Relaxed structures: Ti2N

One point defect at a time was put into Ti2N: Ti vacancy; Ti interstitial. The perfect cell has 30 atoms. Its lattice was held, and the atoms relaxed.

A neutral Ti vacancy in Ti2N (I41/amd), 30-atom cell, relaxed in PBEsol (Quantum ESPRESSO):
29
Lattice="6.16 -2.0533 4.3872 -6.16 2.0533 4.3872 -2.0533 -6.16 4.3872" pbc="T T T"
N -0.013 -2.074 2.182
Ti 0.005 -2.061 4.211
Ti 4.102 -2.046 4.211
N 2.053 -2.053 4.377
N 6.148 -2.068 4.397
N -2.042 -2.039 4.397
Ti -2.053 -4.107 4.487
Ti 2.112 -4.132 4.539
Ti -1.942 0.041 4.546
Ti -2.045 -6.14 6.424
Ti 2.078 -6.143 6.417
Ti -6.185 -2.071 6.417
Ti -2.061 -2.073 6.424
Ti 2.053 -2.053 6.407
N -2.053 -4.107 6.509
N 2.042 -4.106 6.577
N -2.04 0.02 6.569
Ti -4.107 0 6.725
Ti -4.058 -4.114 6.797
Ti -0.049 -4.1 6.797
Ti 4.103 -4.01 6.768
Ti 0.004 -0.097 6.768
Ti -6.189 -4.156 8.619
Ti 2.083 -4.057 8.619
N -4.117 -4.101 8.805
N 0.011 -4.112 8.805
Ti -0.058 -6.135 8.927
Ti -0.111 -2.094 8.933
N 0.011 -6.161 10.965

A neutral Ti interstitial in Ti2N (I41/amd), 30-atom cell, relaxed in PBEsol (Quantum ESPRESSO):
31
Lattice="6.16 -2.0533 4.3872 -6.16 2.0533 4.3872 -2.0533 -6.16 4.3872" pbc="T T T"
N 0 0 0.059
Ti -0.982 -0.002 2.025
N -0.006 -1.963 2.192
Ti 4.08 -2.104 4.156
Ti 0.005 -1.96 4.205
N -2.059 -2.081 4.394
N 2.066 -2.068 4.406
Ti -2.18 -0.009 4.543
Ti -2.062 -4.125 4.562
Ti 2.053 -4.107 4.58
Ti -1.071 -6.158 6.412
Ti 1.924 -6.174 6.431
Ti -2.017 -2.073 6.413
Ti -6.197 -2.033 6.413
Ti 2.183 -2.039 6.431
N -2.041 -0.012 6.549
N -2.047 -4.197 6.579
N 2.053 -4.107 6.604
Ti 0 0 6.727
Ti 4.054 -4.307 6.761
Ti -4.149 -3.885 6.752
Ti 0.053 -3.906 6.761
Ti -4.065 -0.222 6.752
Ti -6.133 -4.056 8.543
Ti -2.058 -4.2 8.593
Ti 2.053 -4.107 8.641
N -4.119 -4.092 8.794
N 0.006 -4.079 8.781
Ti 0.127 -6.151 8.93
Ti 0.009 -2.035 8.949
N -0.012 -6.148 10.936
